Relaxed structures: Cu

Films of Cu with (111) faces were cut to different thicknesses. Each has the bulk's composition, and bare surfaces. The in-plane lattice was held at the bulk's, and all atoms relaxed.

Cu (Fm-3m), relaxed in PBE+D3 (VASP):
{"group": "Fm-3m", "cell": {"a": 3.567}, "sites": [["Cu", "4a", 0, 0, 0]]}

The (111) surface of Cu (Fm-3m), 4.2 Å film, relaxed in PBE+D3 (VASP):
2
Lattice="2.522 0 0 -1.261 2.1841 0 0 0 15.0984" pbc="T T F"
Cu 0 1.456 6.491
Cu 1.261 0.728 8.607

The (111) surface of Cu (Fm-3m), 8.4 Å film, relaxed in PBE+D3 (VASP):
4
Lattice="2.522 0 0 -1.261 2.1841 0 0 0 19.2952" pbc="T T F"
Cu 0 1.456 6.547
Cu 1.261 0.728 8.621
Cu 0 0 10.674
Cu 0 1.456 12.749

The (111) surface of Cu (Fm-3m), 12.6 Å film, relaxed in PBE (GPAW):
6
Lattice="2.5744 0 0 -1.2872 2.2295 0 0 0 23.4919" pbc="T T F"
Cu 0 1.486 6.519
Cu 1.287 0.743 8.605
Cu 0 0 10.698
Cu 0 1.486 12.794
Cu 1.287 0.743 14.887
Cu 0 0 16.973

The (111) surface of Cu (Fm-3m), 12.6 Å film, relaxed in PBE+D3 (VASP):
6
Lattice="2.522 0 0 -1.261 2.1841 0 0 0 23.4919" pbc="T T F"
Cu 0 1.456 6.576
Cu 1.261 0.728 8.657
Cu 0 0 10.718
Cu 0 1.456 12.774
Cu 1.261 0.728 14.835
Cu 0 0 16.916

The (111) surface of Cu (Fm-3m), 16.8 Å film, relaxed in PBE+D3 (VASP):
8
Lattice="2.522 0 0 -1.261 2.1841 0 0 0 27.6887" pbc="T T F"
Cu 0 1.456 6.627
Cu 1.261 0.728 8.705
Cu 0 0 10.76
Cu 0 1.456 12.813
Cu 1.261 0.728 14.875
Cu 0 0 16.928
Cu 0 1.456 18.984
Cu 1.261 0.728 21.062
